Relaxed structures: LaZn3Al

Films of LaZn3Al with (100) faces were cut to different thicknesses. Each has the bulk's composition, and bare surfaces. The in-plane lattice was held at the bulk's, and all atoms relaxed.

The (100) surface of LaZn3Al (I4mm), 4.3 Å film, relaxed in r2SCAN (VASP):
10
Lattice="10.4524 0 0 0 4.3423 0 0 0 15.153" pbc="T T F"
Zn 1.289 2.171 6.393
Al 9.141 2.171 6.388
Zn 2.674 0 6.54
Zn 7.824 0 6.572
La 5.267 2.171 6.829
La 0.041 0 8.324
Zn 2.598 2.171 8.581
Zn 7.901 2.171 8.613
Al 3.915 0 8.765
Zn 6.515 0 8.76

The (100) surface of LaZn3Al (I4mm), 4.3 Å film, relaxed in PBEsol (VASP):
10
Lattice="10.3568 0 0 0 4.306 0 0 0 15.153" pbc="T T F"
Al 9.048 2.153 6.347
Zn 1.298 2.153 6.378
Zn 2.679 0 6.522
Zn 7.712 0 6.535
La 5.219 2.153 6.882
La 0.041 0 8.27
Zn 2.534 2.153 8.618
Zn 7.857 2.153 8.631
Al 3.869 0 8.806
Zn 6.476 0 8.775

The (100) surface of LaZn3Al (I4mm), 6.5 Å film, relaxed in r2SCAN (VASP):
15
Lattice="10.4524 0 0 0 4.3423 0 0 0 17.3059" pbc="T T F"
Al 9.027 2.171 6.342
Zn 7.768 0 6.36
La 5.417 2.171 6.518
Zn 1.152 2.171 6.668
Zn 2.579 0 6.834
Al 4.287 0 8.653
Zn 6.699 0 8.653
La 10.266 0 8.653
Zn 2.801 2.171 8.653
Zn 7.873 2.171 8.653
Zn 2.579 0 10.472
Zn 1.152 2.171 10.638
La 5.417 2.171 10.788
Zn 7.768 0 10.946
Al 9.027 2.171 10.964

The (100) surface of LaZn3Al (I4mm), 6.5 Å film, relaxed in PBEsol (VASP):
15
Lattice="10.3568 0 0 0 4.306 0 0 0 17.3059" pbc="T T F"
Al 8.948 2.153 6.342
Zn 7.67 0 6.359
La 5.368 2.153 6.546
Zn 1.143 2.153 6.69
Zn 2.548 0 6.842
Al 4.263 0 8.653
Zn 6.655 0 8.653
La 10.172 0 8.653
Zn 2.789 2.153 8.653
Zn 7.814 2.153 8.653
Zn 2.548 0 10.464
Zn 1.143 2.153 10.616
La 5.368 2.153 10.76
Zn 7.67 0 10.947
Al 8.948 2.153 10.964

The (100) surface of LaZn3Al (I4mm), 8.6 Å film, relaxed in r2SCAN (VASP):
20
Lattice="10.4524 0 0 0 4.3423 0 0 0 19.4589" pbc="T T F"
Al 8.939 2.171 6.426
Zn 7.735 0 6.472
Zn 1.125 2.171 6.545
La 5.431 2.171 6.558
Zn 2.582 0 6.672
La 10.379 0 8.542
Al 4.175 0 8.612
Zn 2.755 2.171 8.565
Zn 6.623 0 8.732
Zn 7.874 2.171 8.833
Zn 2.648 0 10.625
Zn 1.396 2.171 10.727
Al 9.401 2.171 10.847
Zn 7.982 0 10.894
La 5.153 2.171 10.917
Zn 7.809 2.171 12.787
La 0.205 0 12.901
Zn 6.351 0 12.914
Al 3.713 0 13.033
Zn 2.509 2.171 12.987

The (100) surface of LaZn3Al (I4mm), 8.6 Å film, relaxed in PBEsol (VASP):
20
Lattice="10.3568 0 0 0 4.306 0 0 0 19.4589" pbc="T T F"
Al 8.868 2.153 6.43
Zn 7.635 0 6.498
Zn 1.122 2.153 6.555
La 5.371 2.153 6.586
Zn 2.569 0 6.681
La 10.289 0 8.546
Al 4.143 0 8.637
Zn 2.73 2.153 8.568
Zn 6.566 0 8.759
Zn 7.8 2.153 8.819
Zn 2.621 0 10.64
Zn 1.387 2.153 10.7
Al 9.321 2.153 10.822
Zn 7.909 0 10.891
La 5.11 2.153 10.912
Zn 7.747 2.153 12.778
La 0.192 0 12.873
Zn 6.3 0 12.904
Al 3.689 0 13.029
Zn 2.457 2.153 12.961
